YC8 (P6/mmm)

YC8 was built from LaC8 (P6/mmm) by replacing La by Y.

The geometry is from r2SCAN (our DFT code, 500 eV cutoff) under symmetry constraints. Single-point runs followed with RPA@r2SCAN (VASP). Values from PBEsol (our DFT code) and the machine-learned potential MACE-MPA-0 follow a separate relaxation.

Computing times, on virtual CPUs of a shared AMD EPYC server
Method | k-points | One run
r2SCAN (our DFT code) | 8×8×7 | 20 s on 1 CPU
r2SCAN (VASP) | 8×8×7 | not given
PBEsol (our DFT code) | 8×8×7 | 14 s on 1 CPU
r2SCAN+rVV10 (VASP) | 8×8×7 | not given
HSE06 (our DFT code) | 8×8×7 | 33 s on 4 CPUs
N12-SX (VASP) | 8×8×8 | not given
RPA@r2SCAN (VASP) | n/a | not given
MACE-MPA-0 | n/a | under 1 s on 1 CPU
One run is the wall time to compute the 9-atom cell from scratch, at fixed geometry with those k-points, plus any analysis of its bands, orbitals and charges, which differs between methods. N12-SX (VASP) takes its exact exchange from every second k-point along each axis. The RPA's time for a cell covers about twenty starts of its program, on the primitive cell and several k-meshes, which count as one run.

The formation energy's elemental references include diamond-cubic C. The RPA's numerical error is about 5 meV per atom in a crystal with a clear gap and 15 in one without, or at times three times that, so it doesn't resolve smaller differences. The density of states is a broadened average over interpolated bands, and can be 20% or more from the value at the Fermi level itself.

The crystal is hexagonal (P6/mmm). Its primitive cell in extended XYZ format, in Å:
9
Lattice="4.994 0 0 -2.497 4.3249 0 0 0 4.3145" pbc="T T T"
C 0 2.883 2.157
C 2.497 1.442 2.157
C 0 1.453 2.157
C 2.497 2.872 2.157
C 3.736 0.727 2.157
C -1.239 3.598 2.157
C 1.239 3.598 2.157
C 1.259 0.727 2.157
Y 0 0 0

At 0 K, PBEsol finds an imaginary vibration in a supercell of 108 atoms, which may only come from too few k-points.

Property | Method and value
Formation energy (eV/atom) | r2SCAN gives −0.102, PBEsol gives −0.046, RPA@r2SCAN gives 0.021, MACE-MPA-0 gives −0.065
Volume per atom (Å³) | r2SCAN gives 10.35, PBEsol gives 10.25, MACE-MPA-0 gives 10.45
Bulk modulus (GPa) | PBEsol gives 195
Density of states at E_F (states/eV per atom) | r2SCAN gives 0.17, PBEsol gives 0.18
Shear modulus (GPa) | PBEsol gives 113
Highest phonon at Γ (cm⁻¹) | PBEsol gives 1500, MACE-MPA-0 gives 1152

It has no band gap in r2SCAN, and the states at the Fermi level are mainly C p and Y d. It has none in HSE06 or N12-SX either.